Relaxed structures: Co3Cu

The amount of Al in Co3Cu was varied, by putting it in place of one Co atom (site 2 of 4) in cells of 32 and 8 atoms. In each cell the atoms and the lattice relaxed.

Co3Cu (P-6m2), spin-polarized, relaxed in PBEsol:
{"group": "P-6m2", "cell": {"a": 2.459, "c": 16.215}, "sites": [["Co", "1c", "1/3", "2/3", 0], ["Co", "1d", "1/3", "2/3", 0.5], ["Co", "2h", "1/3", "2/3", 0.2427], ["Co", "2i", "2/3", "1/3", 0.1227], ["Cu", "2i", "2/3", "1/3", 0.3718]]}

Co3Cu (P-6m2), spin-polarized, relaxed in HSE06:
{"group": "P-6m2", "cell": {"a": 2.499, "c": 17.344}, "sites": [["Co", "1c", "1/3", "2/3", 0], ["Co", "1d", "1/3", "2/3", 0.5], ["Co", "2h", "1/3", "2/3", 0.2483], ["Co", "2i", "2/3", "1/3", 0.1215], ["Cu", "2i", "2/3", "1/3", 0.3745]]}

Co3Cu (P-6m2), spin-polarized, relaxed in HSE12s (doubtful):
{"group": "P-6m2", "cell": {"a": 2.59, "c": 17.539}, "sites": [["Co", "1c", "1/3", "2/3", 0], ["Co", "1d", "1/3", "2/3", 0.5], ["Co", "2h", "1/3", "2/3", 0.2451], ["Co", "2i", "2/3", "1/3", 0.1209], ["Cu", "2i", "2/3", "1/3", 0.3737]]}

Al substituting for Co (site 2 of 4) in Co3Cu (P-6m2), 4.17% Al, spin-polarized, relaxed in PBEsol:
{"group": "P3m1", "cell": {"a": 4.93, "c": 16.256}, "sites": [["Al", "1a", 0, 0, 0.8791], ["Co", "1a", 0, 0, 0.1237], ["Co", "1b", "1/3", "2/3", 0.2436], ["Co", "1b", "1/3", "2/3", 0.4997], ["Co", "1b", "1/3", "2/3", 0.7588], ["Co", "1b", "1/3", "2/3", 0.9985], ["Co", "3d", 0.0004, 0.5002, 0.1236], ["Co", "3d", 0.3332, 0.1666, 0.2431], ["Co", "3d", 0.3339, 0.1669, 0.4994], ["Co", "3d", 0.3354, 0.1677, 0.7543], ["Co", "3d", 0.336, 0.168, 0.0028], ["Co", "3d", 0.5004, 0.0008, 0.8771], ["Cu", "1a", 0, 0, 0.3717], ["Cu", "1a", 0, 0, 0.6266], ["Cu", "3d", 0.0007, 0.5004, 0.6273], ["Cu", "3d", 0.5, 0.0001, 0.3718]]}

Al substituting for Co (site 2 of 4) in Co3Cu (P-6m2), 16.7% Al, spin-polarized, relaxed in HSE06 (doubtful):
8
Lattice="2.6031 0 0 -1.3016 2.2544 0 0 0 16.6994" pbc="T T T"
Co 0 1.503 0.003
Co 1.302 0.751 2.088
Co 0 1.503 4.108
Cu 1.302 0.751 6.22
Co 0 1.503 8.342
Cu 1.302 0.751 10.494
Co 0 1.503 12.608
Al 1.302 0.751 14.585
